Ag2CdSnSeS3 (Pm)

Ag2CdSnSeS3 was built from Ag2CdSnS4 (Pm) by replacing 25% of the S by Se in an ordered pattern.

How was it computed?
Structure relaxed by r2SCAN in a DFT program. Relaxed separately: the hybrid HSE06 and PBEsol.

Computing times, on virtual CPUs of a shared AMD EPYC server
Method | k-points | One run
r2SCAN | 4×6×4 | 80 s on 1 CPU
PBEsol | 4×6×4 | 49 s on 1 CPU
HISS | 3×4×3 | 1.7 min on 1 CPU
HSE06 | 3×4×3 | 57 s on 2 CPUs
One run is the wall time to compute the 8-atom cell from scratch, at fixed geometry with those k-points, plus any analysis of its bands, orbitals and charges, which differs between methods. Semilocal runs correct the energies, forces and stresses of HISS and HSE06 for a coarse k-mesh, and a single run's time leaves them out.

The formation energy's elemental references include the S8 molecule. The HSE06 k-mesh is coarse, which can put its gap about 0.1 eV off. A review of the runs doubts the volume per atom and band gap from HSE06 and HISS, as this method may have relaxed the cell to another structure than the given one.

What does the calculation predict?
Property | Method and value
Band gap (eV) | r2SCAN gives 0.00, HSE06 gives 0.38, PBEsol gives 0.00
Formation energy (eV/atom) | r2SCAN gives −0.389, HSE06 gives −0.386, PBEsol gives −0.278
Volume per atom (Å³) | r2SCAN gives 25.69, HSE06 gives 26.77, PBEsol gives 24.74
Bulk modulus (GPa) | PBEsol gives 53
Harmonic-mean electron mass (m_e) | HSE06 gives 0.180
Harmonic-mean hole mass (m_e) | HSE06 gives 0.35

It has no band gap in r2SCAN. The hybrid HISS in a DFT program disagrees on the band gap, giving 0.72 eV.

What is known of its stability?
At 0 K, r2SCAN finds no imaginary vibration at the zone centre. Its r2SCAN energy of mixing from Ag2CdSnS4 and Ag2CdSnSe4 in the Pm structure is +11 meV/atom.

Where are the atoms?
The crystal is monoclinic, Pm (No. 6), with a = 6.805 Å, b = 4.085 Å, c = 7.395 Å, β = 90.8°. Its sites are Se 1a (0.886, 0, 0.302); S 1a (0.394, 0, 0.987), 1b (0.865, 1/2, 0.818), 1b (0.369, 1/2, 0.520); Ag 1a (0.020, 0, 0.973), 1a (0.512, 0, 0.358); Cd 1b (0.986, 1/2, 0.491); Sn 1b (0.513, 1/2, 0.816). Cd has 2 S at 2.56 to 2.61 and 2 Se at 2.57 Å; Ag has 3 S at 2.54 to 2.85 and 1 Se at 2.58 to 2.61 Å; Sn has 4 S at 2.39 to 2.54 Å.